Relaxed structures: Cu2HgSiS4

In Cu2HgSiS4, one Hg atom in 4 was replaced by Ga or In. All runs used one cell of 32 atoms, in which the atoms and the lattice relaxed.

Ga substituting for Hg in Cu2HgSiS4 (Pmn21), 1 in 4, relaxed in r2SCAN (VASP):
32
Lattice="0 6.3891 6.2072 0 -6.4138 6.2329 7.6776 -0.0123 6.2201" pbc="T T T"
S 0 1.947 2.163
Hg 0 -2.12 3.104
Cu 1.918 1.124 3.115
S 3.829 -1.837 5.227
S 1.707 0.987 5.387
S 0 4.069 5.505
S 0 -2.28 5.695
Si 0 -4.344 6.222
Cu 5.811 -1.164 6.183
Si 0 2.005 6.175
Cu 1.905 -1.147 6.27
Hg 3.833 2.197 6.256
S 0 1.839 8.303
S 2.176 5.383 8.444
S 2.096 -1.094 8.547
S 5.502 -1.018 8.457
S 3.861 -4.152 8.818
S 3.817 2.25 8.805
Ga 0 -2.205 9.271
Si 3.852 -2.065 9.32
Cu 1.895 1.085 9.34
Cu 5.76 1.112 9.335
Si 3.826 4.337 9.307
S 3.849 -1.849 11.447
S 5.989 -5.396 11.643
S 1.689 1.005 11.63
S 5.971 0.975 11.607
Cu 1.866 -1.176 12.403
Cu 5.772 -1.159 12.49
Hg 3.845 2.185 12.476
S 5.582 -1.107 14.767
Cu 5.783 1.072 15.56

Ga substituting for Hg in Cu2HgSiS4 (Pmn21), 1 in 4, relaxed in PBEsol (VASP):
32
Lattice="0 6.3495 6.1615 0 -6.3713 6.1841 7.6263 -0.0109 6.1728" pbc="T T T"
S 0 1.926 2.165
Hg 0 -2.145 3.08
Cu 1.904 1.116 3.089
S 3.804 -1.808 5.21
S 1.713 0.974 5.343
S 0 4.071 5.459
S 0 -2.238 5.642
Cu 5.776 -1.152 6.136
Si 0 1.998 6.124
Si 0 -4.313 6.168
Cu 1.89 -1.134 6.223
Hg 3.809 2.201 6.201
S 0 1.813 8.263
S 5.496 -1.003 8.39
S 2.131 5.357 8.378
S 2.074 -1.074 8.477
S 3.833 -4.15 8.746
S 3.793 2.211 8.735
Ga 0 -2.189 9.192
Si 3.835 -2.056 9.249
Si 3.792 4.305 9.238
Cu 1.888 1.076 9.271
Cu 5.723 1.105 9.262
S 3.822 -1.819 11.383
S 5.932 -5.37 11.547
S 1.695 0.991 11.536
S 5.914 0.963 11.515
Cu 1.85 -1.163 12.309
Cu 5.736 -1.145 12.396
Hg 3.817 2.19 12.374
S 5.552 -1.084 14.65
Cu 5.739 1.065 15.444

In substituting for Hg in Cu2HgSiS4 (Pmn21), 1 in 4, relaxed in r2SCAN (VASP):
32
Lattice="0 6.3889 6.2342 0 -6.4309 6.2776 7.7329 -0.021 6.2559" pbc="T T T"
S 0 1.832 2.125
Cu 1.938 1.119 3.134
Hg 0 -2.217 3.172
S 3.868 -1.857 5.239
S 1.709 1.001 5.412
S 0 4.073 5.709
S 0 -2.308 5.768
Cu 1.933 -1.148 6.245
Si 0 1.992 6.249
Si 0 -4.397 6.259
Cu 5.819 -1.158 6.251
Hg 3.861 2.187 6.282
S 0 1.749 8.375
S 5.601 -1.06 8.542
S 2.259 -1.022 8.515
S 2.132 5.35 8.521
S 3.865 2.251 8.836
S 3.868 -4.159 8.858
In 0 -2.137 9.341
Si 3.823 4.339 9.34
Si 3.91 -2.071 9.361
Cu 1.947 1.107 9.403
Cu 5.795 1.098 9.39
S 3.864 -1.878 11.495
S 6.026 -5.43 11.701
S 1.707 0.98 11.679
S 6.024 0.98 11.668
Cu 1.914 -1.179 12.507
Cu 5.8 -1.169 12.501
Hg 3.872 2.166 12.538
S 5.474 -1.043 14.771
Cu 5.786 1.086 15.659

In substituting for Hg in Cu2HgSiS4 (Pmn21), 1 in 4, relaxed in PBEsol (VASP):
32
Lattice="0 6.3534 6.1916 0 -6.3899 6.2295 7.6697 -0.0183 6.2106" pbc="T T T"
S 0 1.805 2.126
Hg 0 -2.23 3.144
Cu 1.924 1.112 3.111
S 3.837 -1.837 5.223
S 1.713 0.989 5.369
S 0 -2.269 5.713
S 0 4.078 5.667
Si 0 -4.367 6.207
Cu 1.913 -1.136 6.201
Cu 5.771 -1.145 6.208
Si 0 1.989 6.203
Hg 3.83 2.192 6.234
S 0 1.734 8.337
S 2.232 -0.995 8.444
S 5.577 -1.038 8.476
S 2.093 5.334 8.457
S 3.835 -4.154 8.787
S 3.835 2.218 8.768
In 0 -2.132 9.265
Si 3.882 -2.059 9.292
Cu 1.933 1.1 9.338
Cu 5.746 1.094 9.322
Si 3.788 4.312 9.273
S 3.833 -1.855 11.434
S 5.956 -5.404 11.609
S 1.714 0.968 11.59
S 5.956 0.97 11.579
Cu 1.898 -1.163 12.419
Cu 5.757 -1.154 12.411
Hg 3.84 2.174 12.445
S 5.438 -1.013 14.655
Cu 5.736 1.081 15.548
